Relaxed structures: Ba2BiNbO6

In Ba2BiNbO6, a fraction x of the Ba atoms was replaced by Sr. Every composition used one cell of 10 atoms with 2 of these sites, and the atoms and the lattice relaxed.

Ba2BiNbO6 (I4/m), relaxed in PBEsol (VASP):
{"group": "I4/m", "cell": {"a": 5.982, "c": 8.645}, "sites": [["Ba", "4d", 0, 0.5, 0.25], ["Bi", "2a", 0, 0, 0], ["Nb", "2b", 0, 0, 0.5], ["O", "4e", 0, 0, 0.2695], ["O", "8h", 0.1758, 0.7175, 0.5]]}

Ba2BiNbO6 (I4/m), relaxed in optB88-vdW (SIESTA):
{"group": "I4/m", "cell": {"a": 6.071, "c": 8.767}, "sites": [["Ba", "4d", 0, 0.5, 0.25], ["Bi", "2a", 0, 0, 0], ["Nb", "2b", 0, 0, 0.5], ["O", "4e", 0, 0, 0.27], ["O", "8h", 0.1775, 0.7203, 0.5]]}

BaSrBiNbO6 (I-4), unstable to distortion according to a learned potential, relaxed in PBEsol (VASP):
{"group": "I-4", "cell": {"a": 5.903, "c": 8.617}, "sites": [["Ba", "2d", 0, 0.5, 0.75], ["Bi", "2a", 0, 0, 0], ["Nb", "2b", 0, 0, 0.5], ["O", "4e", 0, 0, 0.2686], ["O", "8g", 0.1634, 0.7061, 0.4873], ["Sr", "2c", 0, 0.5, 0.25]]}

BaSrBiNbO6 (I-4), unstable to distortion according to a learned potential, relaxed in optB88-vdW (SIESTA):
{"group": "I-4", "cell": {"a": 5.979, "c": 8.741}, "sites": [["Ba", "2d", 0, 0.5, 0.75], ["Bi", "2a", 0, 0, 0], ["Nb", "2b", 0, 0, 0.5], ["O", "4e", 0, 0, 0.269], ["O", "8g", 0.1626, 0.7069, 0.4865], ["Sr", "2c", 0, 0.5, 0.25]]}

Sr2BiNbO6 (I4/m), unstable to distortion according to a learned potential, relaxed in PBEsol (VASP):
{"group": "I4/m", "cell": {"a": 5.845, "c": 8.553}, "sites": [["Bi", "2a", 0, 0, 0], ["Nb", "2b", 0, 0, 0.5], ["O", "4e", 0, 0, 0.268], ["O", "8h", 0.1539, 0.6969, 0.5], ["Sr", "4d", 0, 0.5, 0.25]]}
